Tetragonal Sc2CoIn from first principles

The starting structure is a calculated one from the Open Quantum Materials Database.

We optimised the atoms and lattice with plane-wave PBEsol in VASP, keeping the symmetry. We then ran the hybrid HSE06 (our DFT code) on the result. For comparison we relaxed it with the machine-learned potential MACE-MPA-0.

Computing times, on virtual CPUs of a shared AMD EPYC server
Method | k-points | One run
PBEsol (VASP) | 12×12×6 | not given
MGGAC (VASP) | 12×12×6 | not given
r2SCAN (our DFT code) | 12×12×6 | 34 s on 1 CPU
HSE06 (our DFT code) | 10×10×5 | 65 s on 6 CPUs
HISS (our DFT code) | 10×10×5 | 67 s on 6 CPUs
MACE-MPA-0 | n/a | under 1 s on 1 CPU
PBEsol+DMFT (w2dynamics) | 16×16×8 | not given
One run is the wall time to compute the 4-atom cell from scratch, at fixed geometry with those k-points, plus any analysis of its bands, orbitals and charges, which differs between methods. DMFT's k-points and times are for primitive cells, which can have fewer atoms, and one run covers its bands and all the iterations of its loop.

PBEsol: This metal's shear constants change too much with the k-mesh or smearing to give. The anisotropy is the energy with the spins across an axis, as a mean over such directions, less that with them along it. Here that axis is the crystal's main axis of symmetry. It is the spin-orbit part alone, with no dipolar or shape energy, for a perfectly ordered crystal at 0 K, from the magnetic force theorem on a finer k-mesh than the one listed (in the first method, 20×20×9). In tests on 17 metals, PBEsol gave the measured sign for 16, but came within a factor of two for only 10. HSE06 tends to make a metal's bands too wide and its moments too large, so a GGA is often nearer to measurement. The spins were started parallel, and another order may lie lower.

Tetragonal, P4/mmm (No. 123), with a = 3.158 Å, c = 7.319 Å
Sc 2g (0, 0, 0.204)
Co 1c (1/2, 1/2, 0)
In 1d (1/2, 1/2, 1/2)

At 0 K, PBEsol finds no imaginary vibration at the zone centre.

Method | Formation energy (eV/atom) | Spin moment per atom (μB) | Volume per atom (Å³) | Magnetocrystalline anisotropy (positive for an easy axis), in meV/atom
PBEsol | −0.441 | 0.16 | 18.25 | −0.002
HSE06 | n/a | 0.27 | n/a | n/a
MACE-MPA-0 | −0.409 | n/a | 18.91 | n/a

It has no band gap in PBEsol, and the states at the Fermi level are mainly Co d and Sc d. It has none in HSE06 or HISS either. With 16×16×7 k-points in place of 12×12×6, PBEsol gives a spin moment per atom of 0.13 μB. LDA in our DFT code disagrees on the spin moment per atom, giving 0.00 μB. Dynamical mean-field theory (PBEsol+DMFT in w2dynamics; U = 7.3 eV and J = 0.88 eV on Co d) describes the paramagnet at 600 K. Such results depend on U and J. The paramagnet is a Fermi liquid. It has a mass enhancement of 1.6 and no large unscreened d moment.